Crystal record: K6NiBi5 (Pmmn)

The starting structure is that of K6ZnBi5 (Pmmn), with Zn replaced by Ni.

Method
VASP relaxed the atoms and the lattice in PBE, with PBE PAW potentials (K_sv, Ni_pv, Bi), a 520 eV cutoff, Gaussian smearing of 0.1 eV and 5×2×2 k-points along the computed cell's own vectors. The spins are collinear and spin–orbit coupling is left out, so no moment has an orbital part. An atom's moment is the part within a sphere round it, so the atoms' moments needn't add up to the cell's.

Computing times, on virtual CPUs of a shared server
Method | k-points | Work | Runs | Total CPU time
PBE (VASP) | 5×2×2 | 1 cell of 24 atoms, relaxed | 5 | 5.8 h
A total includes any relaxation, mostly from another method's geometry, and further runs for band edges, spin states, other properties or references, whose cells and meshes can differ.

The PBE formation energy is against the pure elements, each relaxed by the same method, and has no fitted corrections. In a test on known compounds, such values lay typically 0.05 eV per atom from measured enthalpies, and over 0.18 in one case of ten. It doesn't show whether the crystal is stable against other compounds.

Structure
The crystal is orthorhombic (Pmmn). Its 24-atom cell in fractional coordinates:
a, b, c = 5.578, 14.919, 11.925 Å; α, β, γ = 90°, 90°, 90°
K 0 0.8679 0.0498
K 0 0.1321 0.0498
K 0.5 0.6321 0.9502
K 0.5 0.3679 0.9502
K 0.5 0.7671 0.3158
K 0.5 0.2329 0.3158
K 0 0.7329 0.6842
K 0 0.2671 0.6842
K 0.5 0.5 0.6061
K 0 0 0.3939
K 0.5 0.5 0.2538
K 0 0 0.7462
Ni 0 0.5 0.0355
Ni 0.5 0 0.9645
Bi 0 0.3627 0.163
Bi 0 0.6373 0.163
Bi 0.5 0.1373 0.837
Bi 0.5 0.8627 0.837
Bi 0 0.3988 0.417
Bi 0 0.6012 0.417
Bi 0.5 0.1012 0.583
Bi 0.5 0.8988 0.583
Bi 0 0.5 0.8228
Bi 0.5 0 0.1772

Spin moments in μB, in the same order of atoms:
PBE: 0.00 0.00 0.00 0.00 0.00 0.00 0.00 0.00 0.00 0.00 0.00 0.00 0.00 0.00 0.00 0.00 0.00 0.00 0.00 0.00 0.00 0.00 0.00 0.00

Results
Property | Method and value
Net spin moment of the 24-atom cell | PBE gives 0.00 μB
Formation energy | PBE gives −0.284 eV/atom
Volume | PBE gives 41.35 Å³ per atom

In PBE the state given has no atom with a moment of 0.1 μB or more, and no gap or one of under 0.1 eV. Its spins started with sizes of 1.5 μB on Ni. The crystal was first relaxed from a start with parallel spins, and one other pattern of signs was then tried at that geometry. That ended with much the same moments as the first. An order that wasn't tried may lie lower. The relaxation kept the symmetry of the atoms and their starting spins. Any distortions of under 0.02 Å were then averaged out.